Magnetic moments of Rb3MnZn2F9 (P63/mmc)

The starting structure is that of RbZnF3 (P63/mmc), with the Zn on one of its sites replaced by Mn.

Method
VASP relaxed the atoms and the lattice in PBE+U, with PBE PAW potentials (F, Mn_pv, Zn, Rb_sv), a 520 eV cutoff, Gaussian smearing of 0.05 eV, U = 3.9 eV on Mn d and 4×4×2 k-points along the computed cell's own vectors. r2SCAN was run once at that geometry, with no U, from the same starting spins. The spins are collinear and spin–orbit coupling is left out, so no moment has an orbital part. An atom's moment is the part within a sphere round it, so the atoms' moments needn't add up to the cell's. In a test, such moments on V to Ni lay typically 0.2 to 0.4 μB from measured ordered moments. In a test, a search of spin orders like the one below ended with antiparallel spins for three in four known antiferromagnets, and with parallel ones for seven in eight ferromagnets.

Computing times, on virtual CPUs of a shared server
Method | k-points | Work | Runs | Total CPU time
PBE+U (VASP) | 4×4×2 | 1 cell of 30 atoms, relaxed | 3 | 2.2 h
r2SCAN (VASP) | 4×4×2 | 1 cell of 30 atoms, fixed geometry | 1 | 75 min
A total includes any relaxation, mostly from another method's geometry, and further runs for band edges, spin states, other properties or references, whose cells and meshes can differ.

The PBE+U formation energy is against the pure elements, each relaxed by the same method but with no U on Mn. It includes the fitted corrections of Wang et al. (2021) that the Materials Project uses: −0.462 eV for each F and −1.668 eV for each Mn. In a test on known compounds, such values lay typically 0.05 eV per atom from measured enthalpies, and over 0.18 in one case of ten. It doesn't show whether the crystal is stable against other compounds.

Results
Net spin moment of the 30-atom cell: PBE+U gives 10.00 μB, r2SCAN gives 9.99 μB
Formation energy: PBE+U gives −2.883 eV/atom
Volume: PBE+U gives 15.85 Å³ per atom

In PBE+U the state given has parallel spins, and a gap at the computed k-points. Its spins started with sizes of 5 μB on Mn. The crystal was first relaxed from a start with parallel spins, and one other pattern of signs was then tried at that geometry. The first state is the one given. The other had antiparallel spins that cancel, and lay within 1 meV per atom of Mn of it, above or below. So small a difference leaves the true order open. The relaxation kept the symmetry of the atoms and their starting spins. Any distortions of under 0.02 Å were then averaged out.

Structure
The crystal is hexagonal, P63/mmc (No. 194), with a = 6.074 Å, c = 14.883 Å. These and the sites are of the conventional cell, and the computed one has 30 atoms.

Element | Site | Position | Spin moment in PBE+U (μB) | Spin moment in r2SCAN (μB)
F | 12k | 0.3363, 0.1682, 0.0821 | 0.02 | 0.02
F | 6h | 0.5179, 0.0358, 1/4 | 0.00 | 0.00
Mn | 2a | 0, 0, 0 | 4.67 | 4.62
Zn | 4f | 2/3, 1/3, 0.1549 | 0.01 | 0.01
Rb | 4f | 1/3, 2/3, 0.0985 | 0.00 | 0.00
Rb | 2b | 0, 0, 1/4 | 0.00 | 0.00